Relaxed structures: La3AgAl3Ge2

One point defect at a time was put into La3AgAl3Ge2: Al vacancy; Ge-on-Al antisite; Ge vacancy. The perfect cell has 27 atoms. Its lattice was held, and the atoms relaxed.

A neutral Al vacancy in La3AgAl3Ge2 (P31m), 27-atom cell, relaxed in r2SCAN:
26
Lattice="3.6814 -6.3764 4.4798 3.6814 6.3764 4.4798 -7.3629 0 4.4798" pbc="T T T"
Al -0.763 -1.54 2.228
Al 1.715 -0.11 2.228
Ag 0.097 -0.168 4.433
La -3.035 0.062 4.524
La 1.464 2.659 4.524
La 1.569 -2.718 4.628
Al -0.732 1.268 6.631
Ge -3.77 -2.097 6.718
Ge -3.87 2.187 6.695
Ge 3.701 2.216 6.718
Ge 0.041 4.445 6.695
Ge -0.183 -4.19 6.764
Ge 3.72 -1.937 6.764
Al -0.875 -1.517 6.753
Al 1.751 0 6.753
La 1.559 -2.701 8.917
La -3.043 0.062 8.908
La 1.468 2.667 8.908
La -2.113 3.66 8.852
Ag -3.593 6.224 8.915
La -2.291 -3.716 8.986
Ag 0.029 -0.05 9.013
La 4.363 0.126 8.986
Al -0.911 -1.468 11.182
Al 1.727 0.055 11.182
Al -0.856 1.483 11.246

A neutral Al vacancy in La3AgAl3Ge2 (P31m), 27-atom cell, relaxed in PBEsol:
26
Lattice="3.6329 -6.2924 4.4362 3.6329 6.2924 4.4362 -7.2659 0 4.4362" pbc="T T T"
Al -0.768 -1.507 2.212
Al 1.689 -0.088 2.212
Ag 0.073 -0.127 4.424
La -3.019 0.026 4.446
La 1.487 2.628 4.446
La 1.549 -2.683 4.579
Al -0.799 1.384 6.567
Ge -3.695 2.148 6.616
Ge -0.013 4.274 6.616
Ge -0.19 -4.171 6.688
Ge -3.69 -2.082 6.67
Ge 3.707 -1.921 6.688
Al -0.881 -1.477 6.686
Al 1.72 0.025 6.686
Ge 3.648 2.154 6.67
La 1.542 -2.67 8.778
La -3.021 0.056 8.828
La 1.462 2.645 8.828
La -2.09 3.621 8.823
Ag -3.561 6.169 8.823
La -2.227 -3.666 8.923
Ag 0.012 -0.02 8.909
La 4.288 0.096 8.923
Al -0.856 -1.474 11.066
Al 1.705 0.004 11.066
Al -0.863 1.495 11.147

A neutral Ge-on-Al antisite in La3AgAl3Ge2 (P31m), 27-atom cell, relaxed in r2SCAN:
27
Lattice="3.6814 -6.3764 4.4798 3.6814 6.3764 4.4798 -7.3629 0 4.4798" pbc="T T T"
Al -0.796 -1.523 2.226
Al 1.716 -0.072 2.226
Ge -0.734 1.271 2.251
La -3.002 0.066 4.424
La 1.444 2.633 4.424
Ag 0.097 -0.168 4.526
La 1.568 -2.716 4.607
Ge -3.701 -2.112 6.722
Al -0.894 -1.489 6.744
Al 1.736 0.029 6.744
Al -0.799 1.383 6.687
Ge 3.68 2.149 6.722
Ge -3.722 2.168 6.676
Ge -0.016 4.307 6.676
Ge -0.3 -4.175 6.768
Ge 3.766 -1.827 6.768
La 1.527 -2.645 8.887
La -3.059 0.058 8.893
La 1.479 2.678 8.893
La -2.121 3.673 8.919
Ag -3.59 6.219 8.864
Ag -0.002 0.003 8.998
La -2.297 -3.738 9.088
La 4.386 0.12 9.088
Al -0.873 -1.457 11.18
Al 1.698 0.027 11.18
Al -0.872 1.511 11.21

A neutral Ge-on-Al antisite in La3AgAl3Ge2 (P31m), 27-atom cell, relaxed in PBEsol:
27
Lattice="3.6329 -6.2924 4.4362 3.6329 6.2924 4.4362 -7.2659 0 4.4362" pbc="T T T"
Al -0.811 -1.502 2.204
Al 1.706 -0.049 2.204
Ge -0.765 1.325 2.231
La -2.976 0.053 4.386
La 1.442 2.603 4.386
La 1.542 -2.67 4.526
Ag 0.079 -0.137 4.483
Al -0.819 1.418 6.627
Ge -3.655 2.124 6.617
Ge -0.011 4.227 6.617
Ge -0.231 -4.134 6.695
Ge -3.64 -2.089 6.655
Ge 3.695 -1.867 6.695
Al -0.884 -1.471 6.682
Al 1.716 0.03 6.682
Ge 3.629 2.108 6.655
La 1.508 -2.612 8.815
La -3.03 0.045 8.824
La 1.476 2.646 8.824
La -2.094 3.626 8.848
Ag -3.554 6.156 8.795
Ag -0.008 0.014 8.896
La -2.243 -3.687 8.976
La 4.314 0.099 8.976
Al -0.855 -1.461 11.071
Al 1.693 0.01 11.071
Al -0.858 1.487 11.098

A neutral Ge vacancy in La3AgAl3Ge2 (P31m), 27-atom cell, relaxed in r2SCAN (doubtful: the result may have an error that comes from the set-up or the analysis):
{"group": "R3", "cell": {"a": 12.753, "c": 13.439}, "sites": [["Ag", "9b", 0.0006, 0.67, 0.6663], ["Al", "9b", 0.0651, 0.5862, 0.8323], ["Al", "9b", 0.0729, 0.8226, 0.8359], ["Al", "9b", 0.0753, 0.8204, 0.4976], ["Ge", "3a", 0, 0, 0.4944], ["Ge", "3a", 0, 0, 0.8398], ["Ge", "9b", 0.0033, 0.3428, 0.1667], ["La", "9b", 0.1918, 0.0547, 0.6665], ["La", "9b", 0.1928, 0.0547, 0.3254], ["La", "9b", 0.194, 0.0553, 0.009]]}

A neutral Ge vacancy in La3AgAl3Ge2 (P31m), 27-atom cell, relaxed in PBEsol (doubtful: the result may have an error that comes from the set-up or the analysis):
{"group": "R3", "cell": {"a": 12.585, "c": 13.309}, "sites": [["Ag", "9b", 0.0008, 0.6695, 0.3329], ["Al", "9b", 0.0664, 0.5852, 0.499], ["Al", "9b", 0.0757, 0.8224, 0.1643], ["Al", "9b", 0.0757, 0.825, 0.5025], ["Ge", "3a", 0, 0, 0.1617], ["Ge", "3a", 0, 0, 0.5059], ["Ge", "9b", 0.0026, 0.3424, 0.8335], ["La", "9b", 0.1914, 0.0532, 0.9917], ["La", "9b", 0.1915, 0.0542, 0.3331], ["La", "9b", 0.1926, 0.0541, 0.676]]}
